Crystal record: Hg2Pb2Te3Se (Fmm2)

Hg2Pb2Te3Se was derived from HgSe (F-43m) by replacing 50% of the Hg by Pb in an ordered pattern, then replacing 75% of the Se by Te in an ordered pattern.

How was it computed?
We optimised the atoms and lattice with plane-wave r2SCAN in our DFT code, keeping the symmetry. We then ran the hybrid HSE06 (our DFT code) and the hybrid HISS+SOC (our DFT code) on the result. For comparison we relaxed it with PBEsol (VASP).

Computing times, on virtual CPUs of a shared AMD EPYC server
Method | k-points | One run
r2SCAN (our DFT code) | 6×6×6 | 4.2 min on 1 CPU
r2SCAN (GPAW) | 6×6×6 | not given
PBEsol (VASP) | 6×6×6 | not given
SCAN (VASP) | 6×6×6 | not given
MGGAC (VASP) | 6×6×6 | not given
HISS+SOC (our DFT code) | 4×4×4 | 3.1 min on 16 CPUs
HSE06 (our DFT code) | 4×4×4 | 67 s on 4 CPUs
One run is the wall time to compute the 8-atom cell from scratch, at fixed geometry with those k-points, plus any analysis of its bands, orbitals and charges, which differs between methods.

A machine-learned potential finds that this structure, once disturbed, distorts and gains at least 55 meV per atom. HISS is a doubly range-separated hybrid on PBE, with exact exchange only at middle range.

Where are the atoms?
The crystal is orthorhombic (Fmm2). Its primitive cell in extended XYZ format, in Å:
8
Lattice="0 6.7085 -0.1105 0 0.1105 -6.7085 -7.0379 -3.4095 3.4095" pbc="T T T"
Te -5.034 1.649 1.649
Te -5.034 -1.649 -1.649
Te -1.87 1.705 -1.705
Se -2.044 5.114 -5.114
Pb -0.083 6.709 -6.709
Pb -0.083 3.519 -3.519
Hg -3.483 0.014 -3.395
Hg -3.483 3.395 -0.014

Hg has 1 Se at 2.69 and 3 Te at 2.87 to 2.88 Å.

What does the calculation predict?
Property | Method and value
Band gap (eV) | r2SCAN gives 0.23, HSE06 gives 0.53, PBEsol gives 0.00, HISS+SOC gives 0.39
Formation energy (eV/atom) | r2SCAN gives −0.220, PBEsol gives −0.109
Volume per atom (Å³) | r2SCAN gives 39.58, PBEsol gives 38.50

What is known of its stability?
At 0 K, local-orbital PBEsol in the program CP2K finds a vibration that is very soft or unstable.